Relaxed structures: InBNSb

Superlattices of InBNSb and InBNAs were built with (0001) interfaces. Each has n planes of Sb and then n of As, and n was varied. Indices refer to the conventional cell of the ordered crystal (R3m). Each stands free: its atoms and lattice relaxed, so the two kinds of layer share one in-plane lattice. The two pure crystals are given unstrained, in the same structure.

In2B2N2SbAs (R3m), 2 + 2 superlattice, relaxed in PBEsol:
{"group": "R3m", "cell": {"a": 3.536, "c": 70.608}, "sites": [["As", "3a", 0, 0, 0.2167], ["As", "3a", 0, 0, 0.9638], ["B", "3a", 0, 0, 0.12], ["B", "3a", 0, 0, 0.367], ["B", "3a", 0, 0, 0.6198], ["B", "3a", 0, 0, 0.8727], ["In", "3a", 0, 0, 0.0007], ["In", "3a", 0, 0, 0.2537], ["In", "3a", 0, 0, 0.5068], ["In", "3a", 0, 0, 0.7539], ["N", "3a", 0, 0, 0.0986], ["N", "3a", 0, 0, 0.3457], ["N", "3a", 0, 0, 0.5984], ["N", "3a", 0, 0, 0.8512], ["Sb", "3a", 0, 0, 0.4669], ["Sb", "3a", 0, 0, 0.714]]}
